Relaxed structures: MoC

Films of MoC with (10-10) faces were cut to different thicknesses. Each has the bulk's composition, and bare surfaces. The in-plane lattice was held at the bulk's, and all atoms relaxed.

The (10-10) surface of MoC (P63/mmc), 5.0 Å film, relaxed in PBE (GPAW):
8
Lattice="2.9114 0 0 0 5.707 0 0 0 17.2041" pbc="T T F"
C 0 4.28 6.74
Mo 1.456 2.931 7.4
Mo 1.456 5.629 7.4
C 0 1.427 8.143
C 1.456 4.28 9.061
Mo 0 0.078 9.804
Mo 0 2.776 9.804
C 1.456 1.427 10.464

The (10-10) surface of MoC (P63/mmc), 7.6 Å film, relaxed in PBE (GPAW):
12
Lattice="2.9114 0 0 0 5.707 0 0 0 19.7265" pbc="T T F"
C 0 4.28 6.774
Mo 1.456 2.917 7.386
Mo 1.456 5.644 7.386
C 0 1.427 8.147
C 1.456 4.28 9.009
Mo 0 0 9.863
Mo 0 2.854 9.863
C 1.456 1.427 10.718
C 0 4.28 11.58
Mo 1.456 0.063 12.34
Mo 1.456 2.79 12.34
C 0 1.427 12.952

The (10-10) surface of MoC (P63/mmc), 10.1 Å film, relaxed in PBE (GPAW):
16
Lattice="2.9114 0 0 0 5.707 0 0 0 22.2489" pbc="T T F"
C 0 4.28 6.78
Mo 1.456 2.918 7.393
Mo 1.456 5.643 7.393
C 0 1.427 8.129
C 1.456 4.28 9.019
Mo 0 0.016 9.861
Mo 0 2.837 9.861
C 1.456 1.427 10.729
C 0 4.28 11.52
Mo 1.456 2.87 12.388
Mo 1.456 5.691 12.388
C 0 1.427 13.23
C 1.456 4.28 14.12
Mo 0 0.064 14.856
Mo 0 2.789 14.856
C 1.456 1.427 15.469

The (10-10) surface of MoC (P63/mmc), 12.6 Å film, relaxed in PBE (GPAW):
20
Lattice="2.9114 0 0 0 5.707 0 0 0 24.7714" pbc="T T F"
C 0 4.28 6.781
Mo 1.456 2.917 7.393
Mo 1.456 5.644 7.393
C 0 1.427 8.13
C 1.456 4.28 9.015
Mo 0 0.015 9.865
Mo 0 2.838 9.865
C 1.456 1.427 10.711
C 0 4.28 11.528
Mo 1.456 0 12.386
Mo 1.456 2.854 12.386
C 0 1.427 13.244
C 1.456 4.28 14.061
Mo 0 2.869 14.906
Mo 0 5.692 14.906
C 1.456 1.427 15.756
C 0 4.28 16.642
Mo 1.456 0.063 17.378
Mo 1.456 2.79 17.378
C 0 1.427 17.991
